Crystal record: VZrS2Se2 (P3m1)

This crystal was built from HfZrS2Se2 (P3m1; itself made from HfS2 by substitution) by replacing Hf by V.

Method
VASP relaxed the cell in PBE+D3(BJ), with PBE PAW potentials (S, V_sv, Se, Zr_sv), a 500 eV cutoff, Gaussian smearing of 0.1 eV.

Computing times, on virtual CPUs of a shared server
Method | k-points | One run
PBE+D3(BJ) (VASP) | 12×12×4 | 3.9 min on 2 CPUs
r2SCAN (VASP) | 12×12×4 | 15 min on 2 CPUs
One run is the wall time to compute the 6-atom cell from scratch, at fixed geometry with those k-points, plus any analysis of its bands, orbitals and charges, which differs between methods.

A machine-learned potential finds that this structure, once disturbed, distorts and gains at least 6 meV per atom. The density of states is a broadened average over interpolated bands, and can be 20% or more from the value at the Fermi level itself. The formation energy's elemental references include the S8 molecule. Bulk VZrS2Se2 was computed with parallel spins. At its relaxed geometry under PBE+D3(BJ), the lower of two antiparallel starts ends within 15 meV per magnetic atom, so the true order is left open.

Properties
Formation energy (eV/atom): PBE+D3(BJ) gives −1.097
Spin moment per atom (μB): PBE+D3(BJ) gives 0.17
Volume per atom (Å³): PBE+D3(BJ) gives 20.33
Density of states at E_F (states/eV per atom): PBE+D3(BJ) gives 0.35

It has no band gap in PBE+D3(BJ), and the states at the Fermi level are mainly V d.

Structure
{"space_group": "P3m1 (No. 156)", "abc_angstrom": [3.501, 3.501, 11.492], "angles": [90, 90, 120], "sites": [["S", "1b", 0.3333, 0.6667, 0.1195], ["S", "1b", 0.3333, 0.6667, 0.6359], ["Se", "1c", 0.6667, 0.3333, 0.3545], ["Se", "1c", 0.6667, 0.3333, 0.8753], ["Zr", "1a", 0, 0, 0.505], ["V", "1a", 0, 0, 0.0098]]}